Crystal record: K2PbSnCl6 (P4/mmm)

K2PbSnCl6 was built from Cs2PbSnI6 (P4/mmm; itself made from CsPbBr3 by substitution) by replacing Cs by K, then replacing I by Cl.

Method
The geometry is from PBE (our DFT code, 420 eV cutoff) under symmetry constraints. Single-point runs followed with the hybrid HSE06@PBE (GPAW). Values from the machine-learned potential PET-OMat-S follow a separate relaxation.

Computing times, on virtual CPUs of a shared Intel Xeon (Granite Rapids) server
Method | k-points | One run
PBE (our DFT code) | 5×5×2 | 49 s on 1 CPU
r2SCAN+rVV10 (our DFT code) | 5×5×2 | 42 s on 1 CPU
HSE06@PBE (GPAW) | 3×3×1 | not given
PET-OMat-S | n/a | under 1 s on 1 CPU
One run is the wall time to compute the 10-atom cell from scratch, at fixed geometry with those k-points, plus any analysis of its bands, orbitals and charges, which differs between methods.

A machine-learned potential finds that this structure, once disturbed, distorts and gains at least 68 meV per atom. Spin-orbit coupling is left out of the properties listed below, though the crystal holds Pb.

Properties
Property | Method and value
Band gap (eV) | PBE gives 1.40, HSE06@PBE gives 1.92
Formation energy (eV/atom) | PBE gives −1.428, PET-OMat-S gives −1.556
Volume per atom (Å³) | PBE gives 35.93, PET-OMat-S gives 35.96
Harmonic-mean electron mass (m_e) | PBE gives 0.244
Harmonic-mean hole mass (m_e) | PBE gives 0.15
Highest TO phonon at Γ (cm⁻¹) | PBE gives 237, PET-OMat-S gives 237

In PBE the gap is direct; the valence edge is mainly Cl p and Sn s; the conduction edge is mainly Sn p.

Stability
At 0 K, PBE finds it unstable, with imaginary vibration at the zone centre (down to 61i cm⁻¹).

Structure
data_K2PbSnCl6
_symmetry_space_group_name_H-M 'P4/mmm'
_symmetry_Int_Tables_number 123
_cell_length_a 5.639
_cell_length_b 5.639
_cell_length_c 11.299
_cell_angle_alpha 90
_cell_angle_beta 90
_cell_angle_gamma 90
loop_
_atom_site_label
_atom_site_fract_x
_atom_site_fract_y
_atom_site_fract_z
Sn1 0.5 0.5 0
Cl1 0 0.5 0
Cl2 0.5 0.5 0.2461
Cl3 0 0.5 0.5
K1 0 0 0.2421
Pb1 0.5 0.5 0.5

Sn has 6 Cl at 2.78 to 2.82 Å; Pb has 6 Cl at 2.82 to 2.87 Å.